Orthorhombic PtCdPb from first principles

The starting structure is that of Au2Bi (Fd-3m), with Au replaced by equal parts of Pt and Cd and Bi replaced by Pb in one ordered arrangement.

The geometry is from LDA (VASP, 450 eV cutoff) under symmetry constraints. Values from the machine-learned potential PET-OMat-S follow a separate relaxation.

Computing times, on virtual CPUs of a shared server
Method | k-points | One run
LDA (VASP) | 8×8×8 | 3 min on 2 CPUs
SCAN (VASP) | 8×8×8 | 6.9 min on 2 CPUs
PET-OMat-S | n/a | under 1 s on 1 CPU
One run is the wall time to compute the 6-atom cell from scratch, at fixed geometry with those k-points, plus any analysis of its bands, orbitals and charges, which differs between methods.

A machine-learned potential finds that this structure, once disturbed, distorts and gains at least 40 meV per atom. The density of states is a broadened average over interpolated bands, and can be 20% or more from the value at the Fermi level itself.

Orthorhombic, Imma (No. 74), with a = 5.615 Å, b = 6.225 Å, c = 7.110 Å
Cd 4a (0, 0, 0)
Pt 4c (1/4, 1/4, 1/4)
Pb 4e (0, 1/4, 0.600)

Formation energy (eV/atom): LDA gives −0.156, PET-OMat-S gives −0.163
Volume per atom (Å³): LDA gives 20.71, PET-OMat-S gives 22.59
Bulk modulus (GPa): PET-OMat-S gives 66
Density of states at E_F (states/eV per atom): LDA gives 0.38

It has no band gap in LDA.

At 0 K, PET-OMat-S finds it unstable, with imaginary vibration at the zone centre (down to 47i cm⁻¹).